Relaxed structures: SrPd2GaSi

Superlattices of SrPd2GaSi and SrNi2GaSi were built with (110) interfaces. Each has n planes of Pd and then n of Ni, and n was varied. Indices refer to the conventional cell of the ordered crystal (P4/nmm). Each stands free: its atoms and lattice relaxed, so the two kinds of layer share one in-plane lattice. The two pure crystals are given unstrained, in the same structure.

SrPd2GaSi (P4/nmm), relaxed in PBEsol:
{"group": "P4/nmm", "origin": 2, "cell": {"a": 4.302, "c": 10.112}, "sites": [["Ga", "2b", 0.25, 0.75, 0.5], ["Pd", "2a", 0.25, 0.75, 0], ["Pd", "2c", 0.25, 0.25, 0.3588], ["Si", "2c", 0.25, 0.25, 0.1179], ["Sr", "2c", 0.25, 0.25, 0.7527]]}

SrPd2GaSi (P4/nmm), relaxed in HSE06:
{"group": "P4/nmm", "origin": 2, "cell": {"a": 4.411, "c": 9.905}, "sites": [["Ga", "2b", 0.25, 0.75, 0.5], ["Pd", "2a", 0.25, 0.75, 0], ["Pd", "2c", 0.25, 0.25, 0.3571], ["Si", "2c", 0.25, 0.25, 0.1123], ["Sr", "2c", 0.25, 0.25, 0.7531]]}

SrNiPdGaSi (P4/nmm), 1 + 1 superlattice, relaxed in PBEsol:
{"group": "P4/nmm", "origin": 2, "cell": {"a": 4.162, "c": 10.165}, "sites": [["Ga", "2b", 0.25, 0.75, 0.5], ["Ni", "2a", 0.25, 0.75, 0], ["Pd", "2c", 0.25, 0.25, 0.6496], ["Si", "2c", 0.25, 0.25, 0.8979], ["Sr", "2c", 0.25, 0.25, 0.237]]}

SrNiPdGaSi (P4/nmm), 1 + 1 superlattice, relaxed in HSE06:
{"group": "P4/nmm", "origin": 2, "cell": {"a": 4.211, "c": 10.212}, "sites": [["Ga", "2b", 0.25, 0.75, 0.5], ["Ni", "2a", 0.25, 0.75, 0], ["Pd", "2c", 0.25, 0.25, 0.6529], ["Si", "2c", 0.25, 0.25, 0.9049], ["Sr", "2c", 0.25, 0.25, 0.2372]]}

SrNiPdGaSi (Pma2), 2 + 2 superlattice, relaxed in PBEsol:
{"group": "Pma2", "cell": {"a": 5.922, "b": 9.9, "c": 5.982}, "sites": [["Ga", "2b", 0, 0.5, 0.0211], ["Ga", "2b", 0, 0.5, 0.4778], ["Ni", "2a", 0, 0, 0.0018], ["Ni", "2c", 0.25, 0.3558, 0.2482], ["Pd", "2a", 0, 0, 0.5006], ["Pd", "2c", 0.25, 0.6367, 0.7499], ["Si", "2c", 0.25, 0.1197, 0.229], ["Si", "2c", 0.25, 0.8874, 0.7723], ["Sr", "2c", 0.25, 0.2504, 0.7464], ["Sr", "2c", 0.25, 0.7582, 0.2529]]}

SrNiPdGaSi (Pma2), 2 + 2 superlattice, relaxed in HSE06:
{"group": "Pma2", "cell": {"a": 6.103, "b": 9.621, "c": 6.149}, "sites": [["Ga", "2b", 0, 0.5, 0.0244], ["Ga", "2b", 0, 0.5, 0.4754], ["Ni", "2a", 0, 0, 0.0008], ["Ni", "2c", 0.25, 0.3528, 0.2467], ["Pd", "2a", 0, 0, 0.5011], ["Pd", "2c", 0.25, 0.6379, 0.7515], ["Si", "2c", 0.25, 0.1131, 0.2288], ["Si", "2c", 0.25, 0.8953, 0.772], ["Sr", "2c", 0.25, 0.2506, 0.7462], ["Sr", "2c", 0.25, 0.7604, 0.2532]]}

SrNi2GaSi (P4/nmm), relaxed in PBEsol:
{"group": "P4/nmm", "origin": 2, "cell": {"a": 4.101, "c": 9.769}, "sites": [["Ga", "2b", 0.25, 0.75, 0.5], ["Ni", "2a", 0.25, 0.75, 0], ["Ni", "2c", 0.25, 0.25, 0.3582], ["Si", "2c", 0.25, 0.25, 0.1133], ["Sr", "2c", 0.25, 0.25, 0.7559]]}

SrNi2GaSi (P4/nmm), relaxed in HSE06 (doubtful: it relaxed to a cell whose proportions differ from the given one's by over 8%):
{"group": "P4/nmm", "origin": 2, "cell": {"a": 4.254, "c": 9.322}, "sites": [["Ga", "2b", 0.25, 0.75, 0.5], ["Ni", "2a", 0.25, 0.75, 0], ["Ni", "2c", 0.25, 0.25, 0.3578], ["Si", "2c", 0.25, 0.25, 0.1068], ["Sr", "2c", 0.25, 0.25, 0.7572]]}
